Relaxed structures: RuCo2Ni2Si10

Biaxial strain was applied to RuCo2Ni2Si10 in the (0001) plane. Positive strain is tensile. Indices refer to the conventional cell of the ordered crystal (R-3m). The atoms and the rest of the lattice relaxed, so that the only stress is the imposed one.

RuCo2Ni2Si10 (R-3m), -2% biaxial strain in the (0001) plane, relaxed in PBEsol (VASP):
{"group": "R-3m", "cell": {"a": 3.697, "c": 48.463}, "sites": [["Co", "6c", 0, 0, 0.4035], ["Ni", "6c", 0, 0, 0.1986], ["Ru", "3a", 0, 0, 0], ["Si", "6c", 0, 0, 0.0523], ["Si", "6c", 0, 0, 0.1507], ["Si", "6c", 0, 0, 0.2478], ["Si", "6c", 0, 0, 0.3566], ["Si", "6c", 0, 0, 0.45]]}

RuCo2Ni2Si10 (R-3m), -1% biaxial strain in the (0001) plane, relaxed in PBEsol (VASP):
{"group": "R-3m", "cell": {"a": 3.735, "c": 48.099}, "sites": [["Co", "6c", 0, 0, 0.4034], ["Ni", "6c", 0, 0, 0.1986], ["Ru", "3a", 0, 0, 0], ["Si", "6c", 0, 0, 0.0523], ["Si", "6c", 0, 0, 0.1504], ["Si", "6c", 0, 0, 0.2483], ["Si", "6c", 0, 0, 0.3562], ["Si", "6c", 0, 0, 0.4502]]}

RuCo2Ni2Si10 (R-3m), +1% biaxial strain in the (0001) plane, relaxed in PBEsol (VASP):
{"group": "R-3m", "cell": {"a": 3.81, "c": 47.441}, "sites": [["Co", "6c", 0, 0, 0.4032], ["Ni", "6c", 0, 0, 0.1987], ["Ru", "3a", 0, 0, 0], ["Si", "6c", 0, 0, 0.0525], ["Si", "6c", 0, 0, 0.1498], ["Si", "6c", 0, 0, 0.2491], ["Si", "6c", 0, 0, 0.3552], ["Si", "6c", 0, 0, 0.4504]]}

RuCo2Ni2Si10 (R-3m), +2% biaxial strain in the (0001) plane, relaxed in PBEsol (VASP):
{"group": "R-3m", "cell": {"a": 3.848, "c": 47.007}, "sites": [["Co", "6c", 0, 0, 0.4029], ["Ni", "6c", 0, 0, 0.1989], ["Ru", "3a", 0, 0, 0], ["Si", "6c", 0, 0, 0.0527], ["Si", "6c", 0, 0, 0.1496], ["Si", "6c", 0, 0, 0.2498], ["Si", "6c", 0, 0, 0.3543], ["Si", "6c", 0, 0, 0.4505]]}

RuCo2Ni2Si10 (R-3m), +2% biaxial strain in the (0001) plane, other dimensions held, relaxed in PBEsol (VASP):
{"group": "R-3m", "cell": {"a": 3.848, "c": 47.776}, "sites": [["Co", "6c", 0, 0, 0.4031], ["Ni", "6c", 0, 0, 0.1987], ["Ru", "3a", 0, 0, 0], ["Si", "6c", 0, 0, 0.0524], ["Si", "6c", 0, 0, 0.1498], ["Si", "6c", 0, 0, 0.2493], ["Si", "6c", 0, 0, 0.355], ["Si", "6c", 0, 0, 0.4504]]}
